Relaxed structures: InGaPSb

Biaxial strain was applied to InGaPSb in the (0001) plane. Positive strain is tensile. Indices refer to the conventional cell of the ordered crystal (P3m1). The atoms and the rest of the lattice relaxed, so that the only stress is the imposed one.

InGaPSb (P3m1), -1.6% biaxial strain in the (0001) plane, relaxed in PBE (VASP):
{"group": "P3m1", "cell": {"a": 4.205, "c": 7.229}, "sites": [["Ga", "1c", "2/3", "1/3", 0.9785], ["In", "1a", 0, 0, 0.5311], ["P", "1a", 0, 0, 0.8867], ["Sb", "1c", "2/3", "1/3", 0.3518]]}

InGaPSb (P3m1), -0.8% biaxial strain in the (0001) plane, relaxed in PBE (VASP):
{"group": "P3m1", "cell": {"a": 4.239, "c": 7.197}, "sites": [["Ga", "1c", "2/3", "1/3", 0.9782], ["In", "1a", 0, 0, 0.5295], ["P", "1a", 0, 0, 0.8871], ["Sb", "1c", "2/3", "1/3", 0.3532]]}

InGaPSb (P3m1), +0.8% biaxial strain in the (0001) plane, relaxed in PBE (VASP):
{"group": "P3m1", "cell": {"a": 4.308, "c": 7.142}, "sites": [["Ga", "1c", "2/3", "1/3", 0.9778], ["In", "1a", 0, 0, 0.5268], ["P", "1a", 0, 0, 0.8877], ["Sb", "1c", "2/3", "1/3", 0.3558]]}

InGaPSb (P3m1), +1.6% biaxial strain in the (0001) plane, relaxed in PBE (VASP):
{"group": "P3m1", "cell": {"a": 4.342, "c": 7.116}, "sites": [["Ga", "1c", "2/3", "1/3", 0.9776], ["In", "1a", 0, 0, 0.5254], ["P", "1a", 0, 0, 0.8879], ["Sb", "1c", "2/3", "1/3", 0.3571]]}

InGaPSb (P3m1), +1.6% biaxial strain in the (0001) plane, other dimensions held, relaxed in PBE (VASP):
{"group": "P3m1", "cell": {"a": 4.342, "c": 7.168}, "sites": [["Ga", "1c", "2/3", "1/3", 0.978], ["In", "1a", 0, 0, 0.5259], ["P", "1a", 0, 0, 0.8872], ["Sb", "1c", "2/3", "1/3", 0.3568]]}
